Relaxed structures: CoPd2NiGe4

Biaxial strain was applied to CoPd2NiGe4 in the (001) plane. Positive strain is tensile. Indices refer to the conventional cell of the ordered crystal (Pm). The atoms and the rest of the lattice relaxed, so that the only stress is the imposed one.

CoPd2NiGe4 (Pm), relaxed in PBEsol (GPAW):
{"group": "Pm", "cell": {"a": 5.56, "b": 3.424, "c": 6.057, "beta": 90.12}, "sites": [["Co", "1b", 0.4973, 0.5, 0.3089], ["Ge", "1a", 0.2028, 0, 0.4145], ["Ge", "1a", 0.6718, 0, 0.0869], ["Ge", "1b", 0.309, 0.5, 0.9252], ["Ge", "1b", 0.8203, 0.5, 0.5793], ["Ni", "1a", 0.0012, 0, 0.8071], ["Pd", "1a", 0.5093, 0, 0.6909], ["Pd", "1b", 0.9882, 0.5, 0.1871]]}

CoPd2NiGe4 (Pm), -1% biaxial strain in the (001) plane, relaxed in PBEsol (GPAW):
{"group": "Pm", "cell": {"a": 5.504, "b": 3.389, "c": 6.128, "beta": 90.11}, "sites": [["Co", "1b", 0.4977, 0.5, 0.3085], ["Ge", "1a", 0.2035, 0, 0.416], ["Ge", "1a", 0.671, 0, 0.0846], ["Ge", "1b", 0.3076, 0.5, 0.9261], ["Ge", "1b", 0.8215, 0.5, 0.5771], ["Ni", "1a", 0.001, 0, 0.8074], ["Pd", "1a", 0.509, 0, 0.6919], ["Pd", "1b", 0.9887, 0.5, 0.1884]]}

CoPd2NiGe4 (Pm), +1% biaxial strain in the (001) plane, relaxed in PBEsol (GPAW):
{"group": "Pm", "cell": {"a": 5.615, "b": 3.458, "c": 5.99, "beta": 90.12}, "sites": [["Co", "1b", 0.4973, 0.5, 0.309], ["Ge", "1a", 0.2022, 0, 0.4129], ["Ge", "1a", 0.6727, 0, 0.0893], ["Ge", "1b", 0.3102, 0.5, 0.9243], ["Ge", "1b", 0.8191, 0.5, 0.5816], ["Ni", "1a", 0.0011, 0, 0.8069], ["Pd", "1a", 0.5095, 0, 0.69], ["Pd", "1b", 0.9879, 0.5, 0.1861]]}

CoPd2NiGe4 (Pm), +2% biaxial strain in the (001) plane, relaxed in PBEsol (GPAW):
{"group": "Pm", "cell": {"a": 5.671, "b": 3.492, "c": 5.922, "beta": 90.12}, "sites": [["Co", "1b", 0.4974, 0.5, 0.309], ["Ge", "1a", 0.2016, 0, 0.4113], ["Ge", "1a", 0.6736, 0, 0.0919], ["Ge", "1b", 0.3112, 0.5, 0.9231], ["Ge", "1b", 0.8178, 0.5, 0.5839], ["Ni", "1a", 0.001, 0, 0.8067], ["Pd", "1a", 0.5097, 0, 0.6891], ["Pd", "1b", 0.9877, 0.5, 0.185]]}

CoPd2NiGe4 (Pm), +2% biaxial strain in the (001) plane, other dimensions held, relaxed in PBEsol (GPAW):
{"group": "Pm", "cell": {"a": 5.671, "b": 3.492, "c": 6.057, "beta": 90.12}, "sites": [["Co", "1b", 0.499, 0.5, 0.308], ["Ge", "1a", 0.205, 0, 0.4118], ["Ge", "1a", 0.6744, 0, 0.0892], ["Ge", "1b", 0.3086, 0.5, 0.9243], ["Ge", "1b", 0.817, 0.5, 0.5814], ["Ni", "1a", 0.9988, 0, 0.8062], ["Pd", "1a", 0.5078, 0, 0.6913], ["Pd", "1b", 0.9894, 0.5, 0.1878]]}
